TaNbW4 (C2/m)

The starting structure is a calculated one from the Alexandria database (agm005775097).

Method
We optimised the atoms and lattice with plane-wave r2SCAN in VASP, keeping the symmetry. We then ran RPA@r2SCAN (VASP) on the result. For comparison we relaxed it with the machine-learned potential PET-MAD-S 1.6.

Computing times, on virtual CPUs of a shared Intel Xeon server
Method | k-points | One run
r2SCAN (VASP) | 13×13×6 | not given
r2SCAN (GPAW) | 13×13×6 | 14 min on 8 CPUs
RPA@r2SCAN (VASP) | n/a | not given
PET-MAD-S 1.6 | n/a | under 1 s on 1 CPU
PBEsol+DMFT (w2dynamics) | 12×12×6 | not given
One run is the wall time to compute the 6-atom cell from scratch, at fixed geometry with those k-points, plus any analysis of its bands, orbitals and charges, which differs between methods. The RPA's time for a cell covers about twenty starts of its program, on the primitive cell and several k-meshes, which count as one run. DMFT's k-points and times are for primitive cells, which can have fewer atoms, and one run covers its bands and all the iterations of its loop.

The RPA's numerical error is about 5 meV per atom in a crystal with a clear gap and 15 in one without, or at times three times that, so it doesn't resolve smaller differences. The density of states is a broadened average over interpolated bands, and can be 20% or more from the value at the Fermi level itself.

Structure
{"space_group": "C2/m (No. 12)", "abc_angstrom": [10.186, 3.203, 6.408], "angles": [90, 108.32, 90], "sites": [["Nb", "2c", 0, 0, 0.5], ["Ta", "2a", 0, 0, 0], ["W", "4i", 0.3291, 0, 0.1649], ["W", "4i", 0.3299, 0, 0.6646]]}

Properties
Property | r2SCAN | RPA@r2SCAN | PET-MAD-S 1.6
Formation energy (eV/atom) | −0.091 | −0.068 | −0.060
Volume per atom (Å³) | 16.54 | n/a | 16.58
Bulk modulus (GPa) | n/a | n/a | 197
Density of states at E_F (states/eV per atom) | 0.38 | n/a | n/a

It has no band gap in r2SCAN. Dynamical mean-field theory (PBEsol+DMFT in w2dynamics; U = 3 eV and J = 0.48 eV on Nb d) describes the paramagnet at 600 K. Such results depend on U and J. The paramagnet is a Fermi liquid. It has a mass enhancement of 1.0 and no large unscreened d moment.

Stability
At 0 K, PET-MAD-S 1.6 finds no imaginary vibration in a supercell of 48 atoms.